LiSnVF6 (P312)

The starting structure is that of LiMnTiF6 (P321), with Mn replaced by V, and Ti replaced by Sn.

VASP relaxed the atoms and the lattice in PBE+U, with PBE PAW potentials (Li_sv, F, V_pv, Sn_d), a 520 eV cutoff, Gaussian smearing of 0.05 eV, U = 3.25 eV on V d and 3×3×5 k-points along the computed cell's own vectors. r2SCAN was run once at that geometry, with no U, from the same starting spins. The spins are collinear and spin–orbit coupling is left out, so no moment has an orbital part. An atom's moment is the part within a sphere round it, so the atoms' moments needn't add up to the cell's. In a test, such moments on V to Ni lay typically 0.2 to 0.4 μB from measured ordered moments. In a test, a search of spin orders like the one below ended with antiparallel spins for three in four known antiferromagnets, and with parallel ones for seven in eight ferromagnets.

Computing times, on virtual CPUs of a shared Intel Xeon server
Method | k-points | Work | Runs | Total CPU time
PBE+U (VASP) | 3×3×5 | 1 cell of 27 atoms, relaxed | 3 | 1.7 h
r2SCAN (VASP) | 3×3×5 | 1 cell of 27 atoms, fixed geometry | 1 | 72 min
A total includes any relaxation, mostly from another method's geometry, and further runs for band edges, spin states, other properties or references, whose cells and meshes can differ.

The atoms moved far, or the cell changed much in shape, as it relaxed. So its bonds may not be those of the starting structure. The PBE+U formation energy is against the pure elements, each relaxed by the same method but with no U on V. It includes the fitted corrections of Wang et al. (2021) that the Materials Project uses: −0.462 eV for each F and −1.700 eV for each V. In a test on known compounds, such values lay typically 0.05 eV per atom from measured enthalpies, and over 0.18 in one case of ten. It doesn't show whether the crystal is stable against other compounds.

The crystal is trigonal (P312). Its 27-atom cell in JSON:
{"lattice_angstrom": [[9.2083, 0.0, 0.0], [-4.6042, 7.9746, 0.0], [0.0, 0.0, 5.212]], "species": ["Li", "Li", "Li", "F", "F", "F", "F", "F", "F", "F", "F", "F", "F", "F", "F", "F", "F", "F", "F", "F", "F", "V", "V", "V", "Sn", "Sn", "Sn"], "fractional": [[0.0, 0.0, 0.0], [0.3333, 0.6667, 0.0], [0.6667, 0.3333, 0.0], [0.2197, 0.127, 0.2113], [0.7593, 0.2063, 0.7887], [0.7937, 0.553, 0.7887], [0.447, 0.2407, 0.7887], [0.553, 0.7937, 0.2113], [0.2407, 0.447, 0.2113], [0.9073, 0.7803, 0.2113], [0.0927, 0.873, 0.7887], [0.873, 0.0927, 0.2113], [0.127, 0.2197, 0.7887], [0.426, 0.5397, 0.7887], [0.7803, 0.9073, 0.7887], [0.5397, 0.426, 0.2113], [0.4603, 0.8863, 0.7887], [0.1137, 0.574, 0.7887], [0.8863, 0.4603, 0.2113], [0.574, 0.1137, 0.2113], [0.2063, 0.7593, 0.2113], [0.6667, 0.0, 0.0], [0.3333, 0.3333, 0.0], [0.0, 0.6667, 0.0], [0.3333, 0.0, 0.5], [0.6667, 0.6667, 0.5], [0.0, 0.3333, 0.5]]}

Spin moments in μB, in the same order of atoms:
PBE+U: 0.00 0.00 0.00 0.00 0.00 0.00 0.00 0.00 0.00 0.00 0.00 0.00 0.00 0.00 0.00 0.00 0.00 0.00 0.00 0.00 0.00 1.89 1.89 1.89 0.00 0.00 0.00
r2SCAN: 0.00 0.00 0.00 0.01 0.01 0.01 0.01 0.01 0.01 0.01 0.01 0.01 0.01 0.01 0.01 0.01 0.01 0.01 0.01 0.01 0.01 1.85 1.85 1.85 0.00 0.00 0.00

Property | Method and value
Net spin moment of the 27-atom cell | PBE+U gives 6.00 μB, r2SCAN gives 6.01 μB
Formation energy | PBE+U gives −3.014 eV/atom
Volume | PBE+U gives 14.18 Å³ per atom

In PBE+U the state given has parallel spins, and a gap at the computed k-points. Its spins started with sizes of 3 μB on V. The crystal was first relaxed from a start with parallel spins, and one other pattern of signs was then tried at that geometry. The first state is the one given. The other had antiparallel spins that don't cancel, with a net moment of 2.00 μB for this cell, and lay within 1 meV per atom of V of it, above or below. So small a difference leaves the true order open. The relaxation kept the symmetry of the atoms and their starting spins. Any distortions of under 0.02 Å were then averaged out. The crystal started in the space group P321 and ended in P312.